Relaxed structures: CuAl5

The outermost plane of Al on both faces of a (110) film of CuAl5 was replaced by Mg, Ga or In. The film has 24 atoms in its cell. They relaxed, at the in-plane lattice that an earlier step gave it.

A (110) film of CuAl5, about 9 Å thick ({111} on the underlying cubic axes), relaxed in PBEsol:
24
Lattice="8.5384 0 0 0 4.7655 0 0 0 19.7405" pbc="T T F"
Al 1.538 0.875 6.479
Al 7.001 0.875 6.479
Al 2.944 3.246 6.527
Al 5.595 3.246 6.527
Al 0 3.265 6.497
Cu 4.269 0.764 6.734
Al 0 1.602 8.737
Al 2.937 1.623 8.769
Al 5.602 1.623 8.769
Al 1.489 3.993 8.756
Cu 4.269 3.974 8.831
Al 7.049 3.993 8.756
Cu 4.269 2.375 10.909
Al 1.489 2.356 10.985
Al 7.049 2.356 10.985
Al 0 4.747 11.003
Al 2.937 4.726 10.972
Al 5.602 4.726 10.972
Cu 4.269 0.82 13.007
Al 0 3.084 13.244
Al 2.944 3.103 13.213
Al 5.595 3.103 13.213
Al 1.538 0.709 13.262
Al 7.001 0.709 13.262

A (110) film of CuAl5, about 9 Å thick ({111} on the underlying cubic axes), with Mg for the outermost Al, relaxed in PBEsol:
24
Lattice="8.5384 0 0 0 4.7655 0 0 0 19.7849" pbc="T T F"
Mg 1.577 0.827 6.154
Mg 6.961 0.827 6.154
Mg 0 3.22 6.241
Mg 2.957 3.215 6.339
Mg 5.582 3.215 6.339
Cu 4.269 0.797 6.772
Al 0 1.576 8.706
Al 2.927 1.575 8.745
Al 5.612 1.575 8.745
Al 1.483 3.967 8.745
Al 7.056 3.967 8.745
Cu 4.269 3.947 8.853
Cu 4.269 2.402 10.932
Al 2.927 0.008 11.039
Al 5.612 0.008 11.039
Al 1.483 2.382 11.04
Al 7.056 2.382 11.04
Al 0 0.007 11.079
Cu 4.269 0.787 13.013
Mg 2.957 3.134 13.446
Mg 5.582 3.134 13.446
Mg 0 3.129 13.544
Mg 1.577 0.757 13.631
Mg 6.961 0.757 13.631

A (110) film of CuAl5, about 9 Å thick ({111} on the underlying cubic axes), with Ga for the outermost Al, relaxed in PBEsol:
24
Lattice="8.5384 0 0 0 4.7655 0 0 0 19.7849" pbc="T T F"
Ga 1.605 0.844 6.456
Ga 6.933 0.844 6.456
Ga 0 3.233 6.463
Ga 2.984 3.225 6.53
Ga 5.555 3.225 6.53
Cu 4.269 0.772 6.815
Al 0 1.594 8.733
Al 2.926 1.634 8.798
Al 5.613 1.634 8.798
Al 1.476 3.987 8.755
Al 7.063 3.987 8.755
Cu 4.269 4 8.898
Cu 4.269 2.349 10.887
Al 1.476 2.362 11.03
Al 7.063 2.362 11.03
Al 2.926 4.715 10.987
Al 5.613 4.715 10.987
Al 0 4.755 11.052
Cu 4.269 0.811 12.97
Ga 1.605 0.74 13.329
Ga 6.933 0.74 13.329
Ga 0 3.116 13.322
Ga 2.984 3.124 13.255
Ga 5.555 3.124 13.255

A (110) film of CuAl5, about 9 Å thick ({111} on the underlying cubic axes), with In for the outermost Al, relaxed in PBEsol:
24
Lattice="8.5384 0 0 0 4.7655 0 0 0 19.7849" pbc="T T F"
In 1.589 0.822 4.856
In 6.949 0.822 4.856
In 2.88 3.196 6.285
In 5.658 3.196 6.285
In 0 3.27 6.314
Cu 4.269 0.78 6.715
Al 0 1.538 8.606
Al 2.9 1.558 8.693
Al 5.638 1.558 8.693
Al 1.474 3.983 8.782
Al 7.065 3.983 8.782
Cu 4.269 4.026 8.928
Cu 4.269 2.323 10.857
Al 1.474 2.366 11.003
Al 7.065 2.366 11.003
Al 2.9 0.026 11.092
Al 5.638 0.026 11.092
Al 0 0.045 11.179
Cu 4.269 0.803 13.07
In 0 3.079 13.471
In 2.88 3.153 13.5
In 5.658 3.153 13.5
In 1.589 0.761 14.929
In 6.949 0.761 14.929
